Relaxed structures: Nb2WTiSi4

In Nb2WTiSi4, every Nb atom was replaced by Mo or Hf. Each began in the structure of Nb2WTiSi4, and the atoms and the lattice relaxed within its symmetry.

Nb2WTiSi4 (Pmm2), relaxed in BEEF-vdW (VASP):
{"group": "Pmm2", "cell": {"a": 3.189, "b": 7.933, "c": 4.892}, "sites": [["Nb", "1c", 0.5, 0, 0.4809], ["Nb", "1d", 0.5, 0.5, 0.4776], ["Si", "2g", 0, 0.2483, 0.6316], ["Si", "2h", 0.5, 0.2529, 0.1091], ["Ti", "1a", 0, 0, 0.9861], ["W", "1b", 0, 0.5, 0.98]]}

Nb2WTiSi4 (Pmm2), relaxed in HSE12 (our DFT code):
{"group": "Pmm2", "cell": {"a": 3.206, "b": 7.825, "c": 4.827}, "sites": [["Nb", "1c", 0.5, 0, 0.4823], ["Nb", "1d", 0.5, 0.5, 0.4801], ["Si", "2g", 0, 0.2478, 0.6289], ["Si", "2h", 0.5, 0.2536, 0.1065], ["Ti", "1a", 0, 0, 0.9895], ["W", "1b", 0, 0.5, 0.9834]]}

Mo2WTiSi4 (Pmm2), relaxed in PBEsol (our DFT code):
{"group": "Pmm2", "cell": {"a": 3.03, "b": 7.596, "c": 5.026}, "sites": [["Mo", "1c", 0.5, 0, 0.4713], ["Mo", "1d", 0.5, 0.5, 0.4716], ["Si", "2g", 0, 0.2495, 0.6273], ["Si", "2h", 0.5, 0.2554, 0.1328], ["Ti", "1a", 0, 0, 0.9736], ["W", "1b", 0, 0.5, 0.9691]]}

Mo2WTiSi4 (Pmm2), relaxed in BEEF-vdW (VASP):
{"group": "Pmm2", "cell": {"a": 3.067, "b": 7.623, "c": 5.077}, "sites": [["Mo", "1c", 0.5, 0, 0.4719], ["Mo", "1d", 0.5, 0.5, 0.4716], ["Si", "2g", 0, 0.2495, 0.6277], ["Si", "2h", 0.5, 0.2554, 0.1319], ["Ti", "1a", 0, 0, 0.974], ["W", "1b", 0, 0.5, 0.9694]]}

Mo2WTiSi4 (Pmm2), relaxed in HSE06 (our DFT code):
{"group": "Pmm2", "cell": {"a": 3.122, "b": 7.334, "c": 5.106}, "sites": [["Mo", "1c", 0.5, 0, 0.4731], ["Mo", "1d", 0.5, 0.5, 0.4725], ["Si", "2g", 0, 0.2502, 0.6267], ["Si", "2h", 0.5, 0.2569, 0.1301], ["Ti", "1a", 0, 0, 0.9766], ["W", "1b", 0, 0.5, 0.9702]]}

Mo2WTiSi4 (Pmm2), relaxed in HSE12 (our DFT code):
{"group": "Pmm2", "cell": {"a": 3.142, "b": 7.287, "c": 5.088}, "sites": [["Mo", "1c", 0.5, 0, 0.4742], ["Mo", "1d", 0.5, 0.5, 0.4744], ["Si", "2g", 0, 0.2509, 0.6249], ["Si", "2h", 0.5, 0.2572, 0.1285], ["Ti", "1a", 0, 0, 0.9786], ["W", "1b", 0, 0.5, 0.972]]}

Hf2WTiSi4 (Pmm2), unstable to distortion according to a learned potential, relaxed in PBEsol (our DFT code):
{"group": "Pmm2", "cell": {"a": 3.089, "b": 8.232, "c": 5.03}, "sites": [["Hf", "1c", 0.5, 0, 0.471], ["Hf", "1d", 0.5, 0.5, 0.4695], ["Si", "2g", 0, 0.251, 0.6534], ["Si", "2h", 0.5, 0.2561, 0.1032], ["Ti", "1a", 0, 0, 0.9785], ["W", "1b", 0, 0.5, 0.9738]]}

Hf2WTiSi4 (Pmm2), unstable to distortion according to a learned potential, relaxed in BEEF-vdW (VASP):
{"group": "Pmm2", "cell": {"a": 3.125, "b": 8.257, "c": 5.093}, "sites": [["Hf", "1c", 0.5, 0, 0.4714], ["Hf", "1d", 0.5, 0.5, 0.4689], ["Si", "2g", 0, 0.2508, 0.6556], ["Si", "2h", 0.5, 0.2558, 0.1005], ["Ti", "1a", 0, 0, 0.9791], ["W", "1b", 0, 0.5, 0.9743]]}

Hf2WTiSi4 (Pmm2), unstable to distortion according to a learned potential, relaxed in HSE06 (our DFT code):
{"group": "Pmm2", "cell": {"a": 3.116, "b": 8.231, "c": 5.07}, "sites": [["Hf", "1c", 0.5, 0, 0.4703], ["Hf", "1d", 0.5, 0.5, 0.4696], ["Si", "2g", 0, 0.2508, 0.6562], ["Si", "2h", 0.5, 0.2575, 0.0998], ["Ti", "1a", 0, 0, 0.9791], ["W", "1b", 0, 0.5, 0.9749]]}

Hf2WTiSi4 (Pmm2), unstable to distortion according to a learned potential, relaxed in HSE12 (our DFT code):
{"group": "Pmm2", "cell": {"a": 3.113, "b": 8.225, "c": 5.059}, "sites": [["Hf", "1c", 0.5, 0, 0.471], ["Hf", "1d", 0.5, 0.5, 0.4698], ["Si", "2g", 0, 0.2508, 0.6562], ["Si", "2h", 0.5, 0.2575, 0.0993], ["Ti", "1a", 0, 0, 0.979], ["W", "1b", 0, 0.5, 0.9751]]}

Hf2WTiSi4 (Pmm2), held on the lattice of Nb2WTiSi4, relaxed in r2SCAN (our DFT code):
{"group": "Pmm2", "cell": {"a": 3.26, "b": 7.806, "c": 4.828}, "sites": [["Hf", "1c", 0.5, 0, 0.5027], ["Hf", "1d", 0.5, 0.5, 0.4801], ["Si", "2g", 0, 0.2496, 0.6419], ["Si", "2h", 0.5, 0.2512, 0.0744], ["Ti", "1a", 0, 0, 0.0033], ["W", "1b", 0, 0.5, 0.9872]]}

Hf2WTiSi4 (Pmm2), held on the lattice of Nb2WTiSi4, relaxed in PBEsol (our DFT code):
{"group": "Pmm2", "cell": {"a": 3.153, "b": 7.91, "c": 4.844}, "sites": [["Hf", "1c", 0.5, 0, 0.4872], ["Hf", "1d", 0.5, 0.5, 0.4762], ["Si", "2g", 0, 0.25, 0.6428], ["Si", "2h", 0.5, 0.2521, 0.0936], ["Ti", "1a", 0, 0, 0.9892], ["W", "1b", 0, 0.5, 0.9807]]}

Hf2WTiSi4 (Pmm2), held on the lattice of Nb2WTiSi4, relaxed in BEEF-vdW (VASP):
{"group": "Pmm2", "cell": {"a": 3.189, "b": 7.933, "c": 4.892}, "sites": [["Hf", "1c", 0.5, 0, 0.4885], ["Hf", "1d", 0.5, 0.5, 0.4755], ["Si", "2g", 0, 0.2499, 0.6456], ["Si", "2h", 0.5, 0.2515, 0.0893], ["Ti", "1a", 0, 0, 0.9908], ["W", "1b", 0, 0.5, 0.9814]]}

Hf2WTiSi4 (Pmm2), held on the lattice of Nb2WTiSi4, relaxed in HSE06 (our DFT code):
{"group": "Pmm2", "cell": {"a": 3.207, "b": 7.843, "c": 4.835}, "sites": [["Hf", "1c", 0.5, 0, 0.495], ["Hf", "1d", 0.5, 0.5, 0.4768], ["Si", "2g", 0, 0.2499, 0.6443], ["Si", "2h", 0.5, 0.2514, 0.0833], ["Ti", "1a", 0, 0, 0.996], ["W", "1b", 0, 0.5, 0.9831]]}

Hf2WTiSi4 (Pmm2), held on the lattice of Nb2WTiSi4, relaxed in HSE12 (our DFT code):
{"group": "Pmm2", "cell": {"a": 3.206, "b": 7.825, "c": 4.825}, "sites": [["Hf", "1c", 0.5, 0, 0.4955], ["Hf", "1d", 0.5, 0.5, 0.4769], ["Si", "2g", 0, 0.2499, 0.6443], ["Si", "2h", 0.5, 0.2513, 0.0826], ["Ti", "1a", 0, 0, 0.9966], ["W", "1b", 0, 0.5, 0.9832]]}
